Relaxed structures: Sr2HgSn

In Sr2HgSn, a fraction x of the Sr atoms was replaced by Ca. Every composition used one cell of 8 atoms with 4 of these sites, and the atoms and the lattice relaxed.

Sr2HgSn (I4/mmm), relaxed in PBE:
{"group": "I4/mmm", "cell": {"a": 5.747, "c": 8.051}, "sites": [["Hg", "2b", 0, 0, 0.5], ["Sn", "2a", 0, 0, 0], ["Sr", "4d", 0, 0.5, 0.25]]}

SrCaHgSn (I-4m2), relaxed in PBE:
{"group": "I-4m2", "cell": {"a": 5.609, "c": 7.851}, "sites": [["Ca", "2c", 0, 0.5, 0.25], ["Hg", "2b", 0, 0, 0.5], ["Sn", "2a", 0, 0, 0], ["Sr", "2d", 0, 0.5, 0.75]]}

Ca2HgSn (I4/mmm), relaxed in PBE:
{"group": "I4/mmm", "cell": {"a": 5.461, "c": 7.642}, "sites": [["Ca", "4d", 0, 0.5, 0.25], ["Hg", "2b", 0, 0, 0.5], ["Sn", "2a", 0, 0, 0]]}
